Relaxed structures: Ti4Mo3Ir

In Ti4Mo3Ir, every Ir atom was replaced by Cu, Rh or Pt. Each began in the structure of Ti4Mo3Ir, and the atoms and the lattice relaxed within its symmetry.

Ti4Mo3Ir (Pmmm), relaxed in PBEsol (our DFT code):
{"group": "Pmmm", "cell": {"a": 3.073, "b": 4.431, "c": 8.83}, "sites": [["Ir", "1h", 0.5, 0.5, 0.5], ["Mo", "1f", 0.5, 0.5, 0], ["Mo", "2s", 0.5, 0, 0.2512], ["Ti", "1a", 0, 0, 0], ["Ti", "1c", 0, 0, 0.5], ["Ti", "2r", 0, 0.5, 0.2531]]}

Ti4Mo3Ir (Pmmm), relaxed in AM05 (VASP):
{"group": "Pmmm", "cell": {"a": 3.066, "b": 4.425, "c": 8.82}, "sites": [["Ir", "1h", 0.5, 0.5, 0.5], ["Mo", "1f", 0.5, 0.5, 0], ["Mo", "2s", 0.5, 0, 0.2513], ["Ti", "1a", 0, 0, 0], ["Ti", "1c", 0, 0, 0.5], ["Ti", "2r", 0, 0.5, 0.2533]]}

Ti4Mo3Ir (Pmmm), relaxed in r2SCAN+rVV10 (our DFT code):
{"group": "Pmmm", "cell": {"a": 3.08, "b": 4.458, "c": 8.888}, "sites": [["Ir", "1h", 0.5, 0.5, 0.5], ["Mo", "1f", 0.5, 0.5, 0], ["Mo", "2s", 0.5, 0, 0.2511], ["Ti", "1a", 0, 0, 0], ["Ti", "1c", 0, 0, 0.5], ["Ti", "2r", 0, 0.5, 0.2536]]}

Ti4Mo3Cu (Pmmm), relaxed in PBEsol (our DFT code):
{"group": "Pmmm", "cell": {"a": 3.143, "b": 4.452, "c": 8.559}, "sites": [["Cu", "1h", 0.5, 0.5, 0.5], ["Mo", "1f", 0.5, 0.5, 0], ["Mo", "2s", 0.5, 0, 0.2568], ["Ti", "1a", 0, 0, 0], ["Ti", "1c", 0, 0, 0.5], ["Ti", "2r", 0, 0.5, 0.2476]]}

Ti4Mo3Cu (Pmmm), relaxed in r2SCAN+rVV10 (our DFT code):
{"group": "Pmmm", "cell": {"a": 3.164, "b": 4.49, "c": 8.578}, "sites": [["Cu", "1h", 0.5, 0.5, 0.5], ["Mo", "1f", 0.5, 0.5, 0], ["Mo", "2s", 0.5, 0, 0.2571], ["Ti", "1a", 0, 0, 0], ["Ti", "1c", 0, 0, 0.5], ["Ti", "2r", 0, 0.5, 0.2473]]}

Ti4Mo3Rh (Pmmm), relaxed in PBEsol (our DFT code):
{"group": "Pmmm", "cell": {"a": 3.081, "b": 4.435, "c": 8.788}, "sites": [["Mo", "1f", 0.5, 0.5, 0], ["Mo", "2s", 0.5, 0, 0.2517], ["Rh", "1h", 0.5, 0.5, 0.5], ["Ti", "1a", 0, 0, 0], ["Ti", "1c", 0, 0, 0.5], ["Ti", "2r", 0, 0.5, 0.2532]]}

Ti4Mo3Rh (Pmmm), relaxed in r2SCAN+rVV10 (our DFT code):
{"group": "Pmmm", "cell": {"a": 3.093, "b": 4.466, "c": 8.829}, "sites": [["Mo", "1f", 0.5, 0.5, 0], ["Mo", "2s", 0.5, 0, 0.2516], ["Rh", "1h", 0.5, 0.5, 0.5], ["Ti", "1a", 0, 0, 0], ["Ti", "1c", 0, 0, 0.5], ["Ti", "2r", 0, 0.5, 0.2534]]}

Ti4Mo3Pt (Pmmm), relaxed in PBEsol (our DFT code):
{"group": "Pmmm", "cell": {"a": 3.139, "b": 4.454, "c": 8.704}, "sites": [["Mo", "1f", 0.5, 0.5, 0], ["Mo", "2s", 0.5, 0, 0.2524], ["Pt", "1h", 0.5, 0.5, 0.5], ["Ti", "1a", 0, 0, 0], ["Ti", "1c", 0, 0, 0.5], ["Ti", "2r", 0, 0.5, 0.2476]]}

Ti4Mo3Pt (Pmmm), relaxed in AM05 (VASP):
{"group": "Pmmm", "cell": {"a": 3.132, "b": 4.448, "c": 8.694}, "sites": [["Mo", "1f", 0.5, 0.5, 0], ["Mo", "2s", 0.5, 0, 0.2524], ["Pt", "1h", 0.5, 0.5, 0.5], ["Ti", "1a", 0, 0, 0], ["Ti", "1c", 0, 0, 0.5], ["Ti", "2r", 0, 0.5, 0.2479]]}

Ti4Mo3Pt (Pmmm), relaxed in r2SCAN+rVV10 (our DFT code):
{"group": "Pmmm", "cell": {"a": 3.156, "b": 4.481, "c": 8.736}, "sites": [["Mo", "1f", 0.5, 0.5, 0], ["Mo", "2s", 0.5, 0, 0.2522], ["Pt", "1h", 0.5, 0.5, 0.5], ["Ti", "1a", 0, 0, 0], ["Ti", "1c", 0, 0, 0.5], ["Ti", "2r", 0, 0.5, 0.2478]]}
